AgCuBi (I4mm)

AgCuBi was modelled from AgCuIn (Fmm2; itself made from In by substitution) by replacing In by Bi.

PBEsol: plane-wave DFT (our DFT code), gave the structure
HSE06: hybrid DFT (our DFT code), relaxed for itself
PET-OMAD-S: machine-learned potential, relaxed for itself

Computing times, on virtual CPUs of a shared Intel Xeon server
Method | k-points | One run
PBEsol (our DFT code) | 12×12×12 | 2.1 min on 1 CPU
r2SCAN (our DFT code) | 12×12×12 | 2.5 min on 1 CPU
MS-PBEl (VASP) | 12×12×12 | not given
HSEsol (our DFT code) | 10×10×10 | 2.8 min on 6 CPUs
HSE06 (our DFT code) | 10×10×10 | 2.7 min on 6 CPUs
PET-OMAD-S | n/a | under 1 s on 1 CPU
One run is the wall time to compute the 3-atom cell from scratch, at fixed geometry with those k-points, plus any analysis of its bands, orbitals and charges, which differs between methods.

A machine-learned potential finds that this structure, once disturbed, distorts and gains at least 61 meV per atom. PBEsol: This metal's shear constants change too much with the k-mesh or smearing to give. The Fermi velocity is from interpolated bands, which at times puts it 10 to 20% too low. HSE06 tends to make a metal's bands too wide and its moments too large, so a GGA is often nearer to measurement. The density of states is a broadened average over interpolated bands, and can be 20% or more from the value at the Fermi level itself.

data_AgCuBi
_symmetry_space_group_name_H-M 'I4mm'
_symmetry_Int_Tables_number 107
_cell_length_a 3.335
_cell_length_b 3.335
_cell_length_c 10.389
_cell_angle_alpha 90
_cell_angle_beta 90
_cell_angle_gamma 90
loop_
_atom_site_label
_atom_site_fract_x
_atom_site_fract_y
_atom_site_fract_z
Cu1 0 0 0.6466
Ag1 0 0 0.0288
Bi1 0 0 0.3246

Formation energy (eV/atom): PBEsol gives 0.203, HSE06 gives 0.160, PET-OMAD-S gives 0.195
Volume per atom (Å³): PBEsol gives 19.26, HSE06 gives 20.15, PET-OMAD-S gives 19.15
Bulk modulus (GPa): PET-OMAD-S gives 84
Density of states at E_F (states/eV per atom): PBEsol gives 0.29, HSE06 gives 0.26
Highest phonon at Γ (cm⁻¹): PBEsol gives 148, HSE06 gives 129, PET-OMAD-S gives 145
Mean Fermi velocity (10⁵ m/s): PBEsol gives 10.8, HSE06 gives 12.2

It has no band gap in PBEsol. It has none in HSEsol or HSE06 either.

At 0 K, PET-OMAD-S finds it unstable, with imaginary vibration in a supercell of 12 atoms (down to 48i cm⁻¹). In PBEsol it is unstable against its elements.